Relaxed structures from a DFT study of interstitial As in HfZrO4 (Cmmm)

They can include metastable forms and reference structures, such as a clean host or a free molecule. Learned potentials proposed many of the starting structures, and made any amorphous part.

A periodic cell (AsHf12O48Zr12, atomic moments summing to 0.7 μB), relaxed in r2SCAN:
73
Lattice="6.855 -6.8707 0 -6.855 -6.8707 0 0 0 -9.7154" pbc="T T T"
O 0.053 -12.424 -8.194
O 0.088 -5.59 -8.155
O -3.492 -4.757 -8.179
Zr -0.011 -10.31 -8.118
O -3.418 -8.956 -8.092
O -0.01 -8.215 -8.081
Zr -3.415 -6.858 -8.119
Zr 3.45 -6.838 -8.104
O 3.377 -4.717 -8.124
Zr 0.022 -3.461 -8.109
O 3.48 -8.977 -8.035
O -0.04 -1.327 -8.03
O 4.792 -6.579 -6.578
O -1.323 -3.824 -6.638
Hf 0.019 -13.6 -6.534
O 1.333 -10.437 -6.544
Hf -3.419 -10.27 -6.5
O -1.337 -10.307 -6.471
O -2.081 -6.854 -6.49
Hf -0.02 -6.869 -6.519
O -4.764 -6.824 -6.496
O 2.069 -6.839 -6.518
Hf -3.437 -3.538 -6.52
O 1.342 -3.42 -6.458
O 0.034 -12.384 -4.867
Zr 0.066 -10.267 -4.87
O 2.924 -9.077 -4.866
O -3.418 -8.959 -4.865
As 4.907 -8.63 -4.883
O 0.011 -8.192 -4.87
Zr -3.442 -6.883 -4.865
Zr 3.271 -6.705 -4.859
O 0.066 -5.602 -4.861
O -3.394 -4.785 -4.862
O 3.391 -4.686 -4.869
Zr -0.028 -3.57 -4.877
O 0.055 -1.274 -4.866
O -1.339 -10.306 -3.264
O 1.342 -3.43 -3.28
Hf 0.011 -13.603 -3.201
O 1.326 -10.436 -3.189
Hf -3.421 -10.276 -3.232
O -2.082 -6.857 -3.241
Hf -0.021 -6.883 -3.218
O -4.767 -6.824 -3.236
O 2.07 -6.845 -3.207
Hf -3.456 -3.538 -3.203
O 4.789 -6.559 -3.148
O -1.336 -3.766 -3.112
O 3.474 -8.976 -1.695
O -0.008 -8.219 -1.65
O -0.043 -1.325 -1.703
Zr -0.025 -10.314 -1.615
O -3.416 -8.958 -1.641
Zr -3.419 -6.862 -1.613
Zr 3.457 -6.839 -1.621
O 0.067 -5.588 -1.59
O -3.491 -4.757 -1.554
O 3.374 -4.716 -1.605
Zr 0.023 -3.46 -1.638
O 0.055 -12.425 -1.539
Hf -3.443 -10.28 -0.007
O -1.365 -10.314 -0.007
O 1.345 -10.205 -0.011
Hf 3.434 -10.223 -0.005
O -4.768 -6.965 -0.008
O -2.064 -6.869 -0.009
Hf 0.04 -6.905 -0.011
O 2.104 -6.918 -0.008
O 4.791 -6.883 -0.006
O -1.341 -3.411 -0.011
O 1.355 -3.395 -0.015
Hf 0.01 -0.104 -0.009

A periodic cell (AsHf12O48Zr12, charge -2, atomic moments summing to 0.8 μB), relaxed in r2SCAN:
73
Lattice="6.855 -6.8707 0 -6.855 -6.8707 0 0 0 -9.7154" pbc="T T T"
Hf 0.046 -13.693 -9.685
O 4.794 -6.848 -9.654
Hf 0.016 -6.737 -9.696
Hf 3.359 -3.413 -9.701
O 1.291 -10.72 -9.568
O -2.087 -6.803 -9.649
O 2.072 -6.515 -9.637
O -1.346 -3.687 -9.515
O 0.058 -8.201 -8.171
Zr -0.011 -10.332 -8.102
O -3.462 -8.954 -8.109
O 3.385 -8.962 -8.13
Zr -3.459 -6.831 -8.076
Zr 3.374 -6.845 -8.094
O 3.462 -4.712 -8.058
Zr 0.062 -3.457 -8.082
O 0.001 -1.342 -8.134
O -0.086 -12.465 -8.016
O -0.009 -5.573 -7.983
O -3.436 -4.759 -8.008
Hf -3.391 -10.257 -6.468
O -1.355 -10.254 -6.468
O 1.336 -10.261 -6.468
Hf 3.438 -10.247 -6.47
O -2.094 -6.963 -6.468
Hf -0.019 -6.979 -6.467
O -4.813 -6.896 -6.466
O 2.062 -6.892 -6.466
O 4.731 -6.905 -6.468
O 1.391 -3.44 -6.468
O -1.333 -3.344 -6.468
Hf -0.064 -0.073 -6.467
O -0.01 -5.573 -4.95
O -0.092 -12.465 -4.92
Zr -3.454 -6.834 -4.86
O -3.434 -4.76 -4.931
O 3.466 -4.713 -4.879
Zr 0.063 -3.456 -4.854
Zr -0.009 -10.334 -4.835
O -3.461 -8.955 -4.826
O 3.39 -8.964 -4.81
O 0.06 -8.201 -4.762
Zr 3.377 -6.847 -4.839
O 0.002 -1.341 -4.8
O 1.291 -10.726 -3.369
O -1.345 -3.687 -3.421
O -2.085 -6.805 -3.285
O 4.794 -6.85 -3.278
O 2.071 -6.506 -3.3
Hf 0.047 -13.69 -3.249
O -1.37 -10.281 -3.217
O -4.758 -6.85 -3.217
Hf 0.018 -6.737 -3.238
Hf -3.419 -3.479 -3.226
O 1.294 -3.401 -3.183
Hf 3.359 -3.416 -3.235
O -0.111 -12.43 -1.608
Zr 0.005 -10.328 -1.61
O -3.43 -8.966 -1.611
As 2.131 -8.771 -1.619
O -0.236 -8.08 -1.607
Zr -3.335 -6.882 -1.61
Zr 3.621 -6.742 -1.608
O -0.087 -5.466 -1.61
O -3.435 -4.822 -1.611
O 3.457 -4.705 -1.609
Zr -0.36 -3.315 -1.609
O -2.401 -2.412 -1.609
O 0.05 -1.271 -1.611
O -1.37 -10.281 -0.002
O -4.759 -6.853 -0.004
Hf -3.422 -3.473 0.001
O 1.293 -3.402 -0.038
